Relaxed structures: Sn3Se2Te

One point defect at a time was put into Sn3Se2Te: Se-on-Te antisite; Sn vacancy (site 2 of 2). The perfect cell has 30 atoms. Its lattice was held, and the atoms relaxed.

Sn3Se2Te (Immm), relaxed in PBE (VASP):
{"group": "Immm", "cell": {"a": 4.361, "b": 6.198, "c": 13.09}, "sites": [["Se", "4j", 0, 0.5, 0.3376], ["Sn", "2a", 0, 0, 0], ["Sn", "4i", 0, 0, 0.3226], ["Te", "2d", 0, 0.5, 0]]}

A neutral Se-on-Te antisite in Sn3Se2Te (Immm), 30-atom cell, relaxed in r2SCAN (VASP):
{"group": "C2/m", "cell": {"a": 14.388, "b": 13.001, "c": 10.633, "beta": 119.28}, "sites": [["Se", "2d", 0, 0.5, 0.5], ["Se", "4h", 0, 0.1619, 0.5], ["Se", "8j", 0.1004, 0.339, 0.8983], ["Se", "8j", 0.1976, 0.1664, 0.3024], ["Sn", "2b", 0, 0.5, 0], ["Sn", "4g", 0, 0.1759, 0], ["Sn", "4i", 0.097, 0, 0.3974], ["Sn", "4i", 0.1906, 0.5, 0.7881], ["Sn", "8j", 0.0991, 0.327, 0.4041], ["Sn", "8j", 0.2013, 0.1771, 0.8004], ["Te", "4i", 0.1038, 0, 0.9067], ["Te", "4i", 0.2007, 0.5, 0.3014]]}

A neutral Se-on-Te antisite in Sn3Se2Te (Immm), 30-atom cell, relaxed in PBE (VASP):
{"group": "C2/m", "cell": {"a": 14.478, "b": 13.09, "c": 10.701, "beta": 119.25}, "sites": [["Se", "2d", 0, 0.5, 0.5], ["Se", "4h", 0, 0.1627, 0.5], ["Se", "8j", 0.1002, 0.3384, 0.8986], ["Se", "8j", 0.1979, 0.1655, 0.3022], ["Sn", "2b", 0, 0.5, 0], ["Sn", "4g", 0, 0.1768, 0], ["Sn", "4i", 0.0977, 0, 0.397], ["Sn", "4i", 0.1921, 0.5, 0.7881], ["Sn", "8j", 0.0985, 0.3271, 0.4038], ["Sn", "8j", 0.2008, 0.177, 0.8004], ["Te", "4i", 0.1038, 0, 0.9063], ["Te", "4i", 0.2008, 0.5, 0.3012]]}

A neutral Sn vacancy (site 2 of 2) in Sn3Se2Te (Immm), 30-atom cell, relaxed in r2SCAN (VASP):
{"group": "C2/m", "cell": {"a": 14.388, "b": 13.001, "c": 10.633, "beta": 119.28}, "sites": [["Se", "4h", 0, 0.3413, 0.5], ["Se", "8j", 0.1061, 0.1687, 0.8939], ["Se", "8j", 0.1997, 0.3378, 0.2973], ["Sn", "4g", 0, 0.3256, 0], ["Sn", "4i", 0.1096, 0.5, 0.4194], ["Sn", "4i", 0.2017, 0, 0.8038], ["Sn", "8j", 0.0957, 0.1726, 0.3862], ["Sn", "8j", 0.1979, 0.3191, 0.7985], ["Te", "2c", 0, 0, 0.5], ["Te", "4i", 0.0989, 0.5, 0.9011], ["Te", "4i", 0.1875, 0, 0.2892]]}

A neutral Sn vacancy (site 2 of 2) in Sn3Se2Te (Immm), 30-atom cell, relaxed in PBE (VASP):
{"group": "C2/m", "cell": {"a": 14.478, "b": 13.09, "c": 10.701, "beta": 119.25}, "sites": [["Se", "4h", 0, 0.3399, 0.5], ["Se", "8j", 0.1061, 0.1692, 0.8951], ["Se", "8j", 0.1999, 0.3382, 0.2983], ["Sn", "4g", 0, 0.324, 0], ["Sn", "4i", 0.1104, 0.5, 0.419], ["Sn", "4i", 0.2015, 0, 0.8043], ["Sn", "8j", 0.096, 0.1736, 0.3878], ["Sn", "8j", 0.1984, 0.3205, 0.7991], ["Te", "2c", 0, 0, 0.5], ["Te", "4i", 0.0984, 0.5, 0.9006], ["Te", "4i", 0.188, 0, 0.2898]]}
